Monoclinic Ti2CdBr4 from first principles

Ti2CdBr4 was built from Ti2HgBr4 (C2/m) by replacing Hg by Cd.

We optimised the atoms and lattice with plane-wave r2SCAN+rVV10 in VASP, keeping the symmetry.

Computing times, on virtual CPUs of a shared Intel Xeon server
Method | k-points | One run
r2SCAN+rVV10 (VASP) | 7×4×7 | not given
rSCAN (VASP) | 7×4×7 | not given
TM (VASP) | 7×4×7 | not given
HSE06 (VASP) | 4×2×4 | not given
PBEsol+DMFT (w2dynamics) | 10×6×10 | 15 min on 8 CPUs
One run is the wall time to compute the 7-atom cell from scratch, at fixed geometry with those k-points, plus any analysis of its bands, orbitals and charges, which differs between methods. DMFT's k-points and times are for primitive cells, which can have fewer atoms, and one run covers its bands and all the iterations of its loop.

The formation energy's elemental references include the Br2 molecule.

The crystal is monoclinic (C2/m). Its primitive cell in POSCAR format:
Ti2CdBr4
1.0
0 3.3796 0
-0.6333 0 6.1247
9.2875 -1.6898 0.8207
Ti Br Cd
2 4 1
Direct
0.252 0.3122 0.504
0.748 0.6878 0.496
0.1471 0.5806 0.2941
0.8529 0.4194 0.7059
0.3263 0.918 0.6526
0.6737 0.082 0.3474
0 0 0

Property | r2SCAN+rVV10
Formation energy (eV/atom) | −1.169
Volume per atom (Å³) | 27.71

It has no band gap in r2SCAN+rVV10. Dynamical mean-field theory (PBEsol+DMFT in w2dynamics; U = 4.6 eV and J = 0.57 eV on Ti d; a static U of 3 eV on Br p) describes the paramagnet at 600 K. Such results depend on U and J, and some true Mott insulators stay metals. The paramagnet is a Fermi liquid. It has a mass enhancement of 1.3 and no large unscreened d moment.